RhCuAl2 (C2/m)

The starting structure is that of PtCu (R-3m), with half of the Cu replaced by Rh and Pt replaced by Al in one ordered arrangement.

How was it computed?
We optimised the atoms and lattice with plane-wave PBEsol, keeping the symmetry. For comparison we relaxed it with the machine-learned potential PET-MAD-S 1.6.

Computing times, on virtual CPUs of a shared Intel Xeon (Granite Rapids) server
Method | k-points | One run
PBEsol | 15×15×9 | 80 s on 4 CPUs
PET-MAD-S 1.6 | n/a | under 1 s on 1 CPU
One run is the wall time to compute the 4-atom cell from scratch, at fixed geometry with those k-points, plus any analysis of its bands, orbitals and charges, which differs between methods.

The density of states is a broadened average over interpolated bands, and can be 20% or more from the value at the Fermi level itself. The Fermi velocity is from interpolated bands, which at times puts it 10 to 20% too low.

Where are the atoms?
The crystal is monoclinic (C2/m). Its primitive cell in fractional coordinates:
a, b, c = 4.35, 4.35, 4.71 Å; α, β, γ = 101.61°, 101.61°, 38.28°
Al 0.2477 0.2477 0.7461
Al 0.7523 0.7523 0.2539
Cu 0 0 0
Rh 0.5 0.5 0.5

What does the calculation predict?
Formation energy (eV/atom): PBEsol gives −0.453, PET-MAD-S 1.6 gives −0.476
Volume per atom (Å³): PBEsol gives 13.49, PET-MAD-S 1.6 gives 13.57
Bulk modulus (GPa): PBEsol gives 153, PET-MAD-S 1.6 gives 136
Density of states at E_F (states/eV per atom): PBEsol gives 0.35
Shear modulus (GPa): PBEsol gives 60, PET-MAD-S 1.6 gives 52
Debye temperature from elasticity (K): PBEsol gives 415, PET-MAD-S 1.6 gives 388
Highest phonon at Γ (cm⁻¹): PBEsol gives 375, PET-MAD-S 1.6 gives 380
Mean Fermi velocity (10⁵ m/s): PBEsol gives 7.0

It has no band gap in PBEsol.

What is known of its stability?
At 0 K, PBEsol finds no imaginary vibration at the zone centre.